Orthorhombic Ta3Mo5Si8 from first principles

This crystal was modelled from Ta3Ti5Si8 (Pmm2; itself made from TiSi by substitution) by replacing Ti by Mo.

PBE: plane-wave DFT, gave the structure
PET-OMat-S: machine-learned potential, relaxed for itself

Computing times, on virtual CPUs of a shared Intel Xeon (Granite Rapids) server
Method | k-points | One run
PBE | 8×4×3 | 3.1 min on 1 CPU
PET-OMat-S | n/a | under 1 s on 1 CPU
One run is the wall time to compute the 16-atom cell from scratch, at fixed geometry with those k-points, plus any analysis of its bands, orbitals and charges, which differs between methods.

The cell's proportions changed by 40% as it relaxed. The density of states is a broadened average over interpolated bands, and can be 20% or more from the value at the Fermi level itself.

The crystal is orthorhombic (Pmm2). Its primitive cell in fractional coordinates:
a, b, c = 3.052, 7.47, 10.772 Å; α, β, γ = 90°, 90°, 90°
Si 0 0.75 0.3301
Si 0 0.25 0.3301
Si 0.5 0.2586 0.0629
Si 0.5 0.7414 0.0629
Si 0 0.747 0.8097
Si 0 0.253 0.8097
Si 0.5 0.2499 0.5687
Si 0.5 0.7501 0.5687
Mo 0 0.5 0.9767
Mo 0 0.5 0.4906
Mo 0.5 0.5 0.7302
Mo 0.5 0 0.7302
Mo 0 0 0.4899
Ta 0.5 0.5 0.2349
Ta 0.5 0 0.233
Ta 0 0 0.9777

At 0 K, PET-OMat-S finds a vibration that is very soft or unstable.

Formation energy (eV/atom): PBE gives −0.262, PET-OMat-S gives −0.267
Volume per atom (Å³): PBE gives 15.35, PET-OMat-S gives 15.34
Density of states within 0.4 eV of E_F (states/eV per atom): PBE gives 0.51

It has no band gap in PBE, and the states at the Fermi level are mainly Mo d and Ta d.